Relaxed structures: CoB

A uniaxial stress strained CoB along [100]. Positive strain is tensile. The atoms and the rest of the lattice relaxed, so that the only stress is the imposed one.

CoB (Pnma), -1.2% uniaxial strain along [100], relaxed in PBEsol (GPAW):
{"group": "Pnma", "cell": {"a": 5.034, "b": 3.067, "c": 3.904}, "sites": [["B", "4c", 0.0331, 0.25, 0.6263], ["Co", "4c", 0.176, 0.25, 0.129]]}

CoB (Pnma), -2.4% uniaxial strain along [100], relaxed in PBEsol (GPAW):
{"group": "Pnma", "cell": {"a": 4.973, "b": 3.08, "c": 3.917}, "sites": [["B", "4c", 0.0336, 0.25, 0.6267], ["Co", "4c", 0.1754, 0.25, 0.1298]]}

CoB (Pnma), -3.6% uniaxial strain along [100], relaxed in PBEsol (GPAW):
{"group": "Pnma", "cell": {"a": 4.912, "b": 3.094, "c": 3.93}, "sites": [["B", "4c", 0.0341, 0.25, 0.6271], ["Co", "4c", 0.1747, 0.25, 0.1306]]}

CoB (Pnma), -3.6% uniaxial strain along [100], other dimensions held, relaxed in PBEsol (GPAW):
{"group": "Pnma", "cell": {"a": 4.912, "b": 3.054, "c": 3.891}, "sites": [["B", "4c", 0.0341, 0.25, 0.6273], ["Co", "4c", 0.1749, 0.25, 0.13]]}
